Relaxed structures: V2H

The amount of N in V2H was varied, by putting it in place of one H atom in cells of 24 and 12 atoms. In each cell the atoms and the lattice relaxed.

N substituting for H in V2H (I41/amd), 12.5% N, relaxed in r2SCAN (VASP):
{"group": "P2/m", "cell": {"a": 5.863, "b": 5.901, "c": 6.695, "beta": 90.06}, "sites": [["H", "1c", 0, 0, 0.5], ["H", "1e", 0.5, 0.5, 0], ["H", "1g", 0.5, 0, 0.5], ["H", "4o", 0.2597, 0.2327, 0.2485], ["N", "1b", 0, 0.5, 0], ["V", "2m", 0.001, 0, 0.2349], ["V", "2m", 0.4998, 0, 0.2344], ["V", "2n", 0.0057, 0.5, 0.2847], ["V", "2n", 0.4991, 0.5, 0.2705], ["V", "4o", 0.246, 0.2553, 0.9818], ["V", "4o", 0.2533, 0.2459, 0.5173]]}

N substituting for H in V2H (I41/amd), 12.5% N, relaxed in PBEsol (VASP):
{"group": "P2/m", "cell": {"a": 5.824, "b": 5.847, "c": 6.655, "beta": 90.05}, "sites": [["H", "1b", 0, 0.5, 0], ["H", "1c", 0, 0, 0.5], ["H", "1g", 0.5, 0, 0.5], ["H", "4o", 0.2396, 0.2353, 0.2494], ["N", "1e", 0.5, 0.5, 0], ["V", "2m", 0.0001, 0, 0.234], ["V", "2m", 0.4985, 0, 0.2343], ["V", "2n", 0.0008, 0.5, 0.2714], ["V", "2n", 0.4925, 0.5, 0.2849], ["V", "4o", 0.2467, 0.2456, 0.519], ["V", "4o", 0.254, 0.2553, 0.9817]]}

N substituting for H in V2H (I41/amd), 25% N, relaxed in r2SCAN (VASP):
{"group": "C2/m", "cell": {"a": 8.936, "b": 5.925, "c": 5.877, "beta": 131.02}, "sites": [["H", "2a", 0, 0, 0], ["H", "4f", 0.25, 0.25, 0.5], ["N", "2c", 0, 0, 0.5], ["V", "4i", 0.2176, 0.5, 0.2234], ["V", "4i", 0.233, 0.5, 0.7326], ["V", "8j", 0.019, 0.2432, 0.7626]]}

N substituting for H in V2H (I41/amd), 25% N, relaxed in PBEsol (VASP):
{"group": "C2/m", "cell": {"a": 8.871, "b": 5.871, "c": 5.839, "beta": 130.9}, "sites": [["H", "2c", 0, 0, 0.5], ["H", "4f", 0.25, 0.25, 0.5], ["N", "2a", 0, 0, 0], ["V", "4i", 0.2175, 0.5, 0.7101], ["V", "4i", 0.2321, 0.5, 0.233], ["V", "8j", 0.0199, 0.2428, 0.7765]]}
